Relaxed structures: FeNiB2

Films of FeNiB2 with (100) faces were cut to different thicknesses. Each has the bulk's composition, and bare surfaces. Indices refer to the conventional cell of the ordered crystal (Pmn21). The in-plane lattice was held at the bulk's, and all atoms relaxed.

FeNiB2 (Pmn21), relaxed in PBE (GPAW):
{"group": "Pmn2_1", "cell": {"a": 3.069, "b": 5.225, "c": 3.967}, "sites": [["B", "2a", 0, 0.2266, 0.6224], ["B", "2a", 0, 0.7055, 0.8813], ["Fe", "2a", 0, 0.5709, 0.3738], ["Ni", "2a", 0, 0.0734, 0.1225]]}

The (100) surface of FeNiB2 (Pmn21), 4.6 Å film, relaxed in PBE (GPAW) (doubtful):
12
Lattice="5.2239 0 0 0 3.9674 0 0 0 16.0725" pbc="T T F"
B 1.538 1.571 6.547
Fe 2.228 3.549 6.459
B 4.081 0.404 6.599
Ni 4.846 2.42 6.634
Ni 0.416 0.507 8.036
Fe 2.959 1.426 8.036
B 1.234 2.594 8.036
B 3.558 3.391 8.036
Ni 4.846 2.42 9.438
B 4.081 0.404 9.473
B 1.538 1.571 9.525
Fe 2.228 3.549 9.613

The (100) surface of FeNiB2 (Pmn21), 6.1 Å film, relaxed in PBE (GPAW) (doubtful):
16
Lattice="5.2239 0 0 0 3.9674 0 0 0 17.6087" pbc="T T F"
B 1.551 1.536 6.548
Fe 2.247 3.547 6.475
B 4.092 0.435 6.58
Ni 4.865 2.429 6.627
Ni 0.397 0.486 8.034
Fe 2.98 1.466 8.007
B 1.21 2.514 8.012
B 3.638 3.457 8.026
B 4.014 0.531 9.597
B 1.586 1.473 9.582
Ni 4.826 2.47 9.575
Fe 2.244 3.45 9.602
Ni 0.359 0.446 10.982
B 1.132 2.418 11.029
Fe 2.977 1.563 11.134
B 3.673 3.52 11.061

The (100) surface of FeNiB2 (Pmn21), 7.7 Å film, relaxed in PBE (GPAW) (doubtful):
20
Lattice="5.2239 0 0 0 3.9674 0 0 0 19.1449" pbc="T T F"
B 1.549 1.542 6.549
Fe 2.236 3.546 6.48
B 4.077 0.439 6.58
Ni 4.856 2.431 6.619
Ni 0.388 0.493 8.036
Fe 2.969 1.464 8.011
B 1.196 2.523 8.013
B 3.639 3.447 8.025
B 4.034 0.458 9.572
B 1.532 1.529 9.572
Ni 4.831 2.455 9.572
Fe 2.232 3.465 9.572
Ni 0.388 0.493 11.109
Fe 2.969 1.464 11.134
B 1.196 2.523 11.132
B 3.639 3.447 11.12
Ni 4.856 2.431 12.526
B 4.077 0.439 12.565
B 1.549 1.542 12.596
Fe 2.236 3.546 12.665

The (100) surface of FeNiB2 (Pmn21), 9.2 Å film, relaxed in PBE (GPAW) (doubtful):
24
Lattice="5.2239 0 0 0 3.9674 0 0 0 20.6811" pbc="T T F"
B 1.556 1.545 6.548
Fe 2.246 3.548 6.478
B 4.087 0.438 6.578
Ni 4.865 2.433 6.619
Ni 0.395 0.493 8.035
Fe 2.977 1.466 8.007
B 1.207 2.524 8.016
B 3.645 3.45 8.025
B 4.041 0.47 9.57
B 1.538 1.516 9.569
Ni 4.837 2.46 9.578
Fe 2.241 3.46 9.572
Ni 0.386 0.477 11.103
Fe 2.983 1.477 11.109
B 1.183 2.454 11.111
B 3.686 3.499 11.112
Ni 4.828 2.477 12.646
B 4.017 0.54 12.666
B 1.578 1.466 12.656
Fe 2.247 3.45 12.675
Ni 0.359 0.45 14.062
B 1.137 2.422 14.103
B 3.668 3.529 14.133
Fe 2.978 1.564 14.204
